Cubic TiZr15 from first principles

TiZr15 was derived from TiNb15 (Pm-3m) by replacing Nb by Zr.

Structure relaxed by r2SCAN in a DFT program. Relaxed separately: the hybrid HSE06, PBEsol and the machine-learned potential PET-OMat-S.

Computing times, on virtual CPUs of a shared AMD EPYC server
Method | k-points | One run
r2SCAN | 5×5×5 | 55 s on 1 CPU
PBEsol | 5×5×5 | 29 s on 1 CPU
r2SCAN (second run) | 5×5×5 | 49 s on 1 CPU
HSE06 | 5×5×5 | 1.9 min on 12 CPUs
PET-OMat-S | n/a | under 1 s on 1 CPU
One run is the wall time to compute the 16-atom cell from scratch, at fixed geometry with those k-points, plus any analysis of its bands, orbitals and charges, which differs between methods.

A machine-learned potential finds that this structure, once disturbed, distorts and gains at least 88 meV per atom. HSE06 tends to make a metal's bands too wide and its moments too large, so a GGA is often nearer to measurement. The density of states is a broadened average over interpolated bands, and can be 20% or more from the value at the Fermi level itself.

The crystal is cubic (Pm-3m). Its primitive cell in extended XYZ format, in Å:
16
Lattice="0 -5.0414 5.0414 0 5.0414 5.0414 -7.1296 0 0" pbc="T T T"
Ti 0 0 0
Zr -3.565 0 5.041
Zr -3.565 2.521 2.521
Zr -3.565 -2.521 2.521
Zr 0 0 5.041
Zr 0 -2.521 2.521
Zr 0 2.521 2.521
Zr -3.565 0 0
Zr -1.724 0 2.438
Zr -5.406 0 7.645
Zr -1.724 -2.604 5.041
Zr -5.406 2.604 5.041
Zr -1.724 0 7.645
Zr -5.406 0 2.438
Zr -1.724 2.604 5.041
Zr -5.406 -2.604 5.041

At 0 K, PBEsol finds it unstable, with imaginary vibration at the zone centre (down to 80i cm⁻¹). In r2SCAN it is unstable against its elements.

Formation energy (eV/atom): r2SCAN gives 0.120, HSE06 gives 0.202, PBEsol gives 0.071, PET-OMat-S gives 0.101
Volume per atom (Å³): r2SCAN gives 22.65, HSE06 gives 22.73, PBEsol gives 21.53, PET-OMat-S gives 22.54
Density of states within 0.4 eV of E_F (states/eV per atom): r2SCAN gives 1.83, HSE06 gives 1.55, PBEsol gives 1.77
Highest phonon at Γ (cm⁻¹): PBEsol gives 186, PET-OMat-S gives 172

It has no band gap in r2SCAN, and the states at the Fermi level are mainly Zr d. It has none in HSE06 either.